Relaxed structures: Hf2ZrSeS5

One point defect at a time was put into a sheet of Hf2ZrSeS5: S vacancy (site 1 of 3); Se-on-S antisite (site 2 of 3); Hf-on-Zr antisite. The perfect cell has 36 atoms. Its lattice was held, and the atoms relaxed.

A neutral S vacancy (site 1 of 3) in a sheet of Hf2ZrSeS5, 36-atom cell, relaxed in PBEsol:
35
Lattice="12.5609 0 0 -6.2805 10.8807 0 0 0 16.0382" pbc="T T F"
S 8.362 7.265 6.444
S 2.13 10.879 6.443
S 8.292 3.618 6.505
S -1.03 8.992 6.514
S 5.242 9.115 6.505
S 2.201 0.038 6.576
S 5.145 1.781 6.575
S -1.062 1.908 6.585
S -0.993 5.352 6.598
S 5.184 5.476 6.592
S 2.144 7.197 6.608
Zr 0.05 0.047 7.94
Hf 9.316 1.814 7.936
Zr 9.336 5.458 7.937
Hf 6.339 7.339 7.928
Hf -3.119 8.967 7.943
Hf 3.157 9.148 7.947
Zr 0.075 10.805 7.927
Hf 6.223 3.599 7.962
Hf 0.004 7.235 7.996
Hf 3.299 1.547 8.22
Hf -0.325 3.622 8.225
Zr 3.31 5.712 8.224
S 7.316 1.818 9.407
S 1.108 1.905 9.359
S 4.109 3.601 9.381
S -2.093 7.247 9.418
S -5.216 9.072 9.403
S 1.076 9.057 9.417
S 10.285 3.607 9.544
S 4.294 7.43 9.53
Se 10.468 0.022 9.593
Se 1.061 5.384 9.616
Se 7.296 5.452 9.596
Se -2.012 10.719 9.732

A neutral Se-on-S antisite (site 2 of 3) in a sheet of Hf2ZrSeS5, 36-atom cell, relaxed in PBEsol:
36
Lattice="12.5609 0 0 -6.2805 10.8807 0 0 0 16.0382" pbc="T T F"
S 2.128 0.002 6.556
S 5.22 1.817 6.553
S 11.491 1.828 6.577
S 2.081 3.624 6.558
S 8.371 3.623 6.573
S -1.016 5.428 6.576
S 5.274 5.44 6.555
S 2.074 7.254 6.553
S 8.355 7.261 6.558
S -1.064 9.062 6.553
S 5.216 9.069 6.554
S 2.128 10.878 6.56
Hf 3.133 1.828 7.987
Hf 9.399 1.813 7.995
Hf 0.009 3.61 7.995
Hf 6.268 3.61 7.992
Zr 3.157 5.442 7.976
Zr -3.133 5.455 7.982
Hf -0.011 7.272 7.992
Hf 6.267 7.271 7.986
Hf 3.13 9.047 7.986
Hf -3.151 9.054 7.987
Zr -6.264 10.879 7.984
Zr 0.012 10.879 7.977
S 1.064 1.816 9.432
S 7.321 1.82 9.431
S 4.194 3.616 9.427
S -2.084 7.277 9.43
S 4.193 7.265 9.428
S -5.227 9.056 9.428
S 1.053 9.056 9.428
Se 4.178 0 9.62
Se -2.088 3.62 9.631
Se 7.305 5.446 9.621
Se 1.051 5.45 9.623
Se 4.179 10.866 9.623

A neutral Hf-on-Zr antisite in a sheet of Hf2ZrSeS5, 36-atom cell, relaxed in PBEsol:
36
Lattice="12.5609 0 0 -6.2805 10.8807 0 0 0 16.0382" pbc="T T F"
S 2.107 0 6.571
S 8.411 0 6.566
S 5.214 1.815 6.564
S 11.509 1.797 6.571
S 2.076 3.623 6.564
S 8.359 3.622 6.564
S -1.01 5.438 6.566
S 5.271 5.443 6.566
S 2.078 7.258 6.564
S 8.357 7.257 6.564
S -1.067 9.066 6.564
S 5.228 9.084 6.571
Hf 0.018 0 7.996
Zr 6.295 0 7.987
Hf 3.126 1.829 7.996
Hf 9.413 1.827 7.996
Hf -0.012 3.606 7.996
Hf 6.27 3.61 7.995
Zr -3.126 5.44 7.986
Zr 3.155 5.441 7.986
Hf -0.011 7.27 7.995
Hf 6.269 7.274 7.996
Hf -3.154 9.052 7.996
Hf 3.133 9.054 7.996
S 1.046 1.812 9.435
S 7.335 1.825 9.434
S -2.086 3.615 9.435
S 4.193 3.614 9.434
S -2.088 7.267 9.434
S 4.194 7.265 9.435
S -5.234 9.069 9.435
S 1.055 9.056 9.434
Se 4.178 0 9.626
Se 10.47 0 9.625
Se 1.037 5.439 9.625
Se 7.317 5.442 9.625
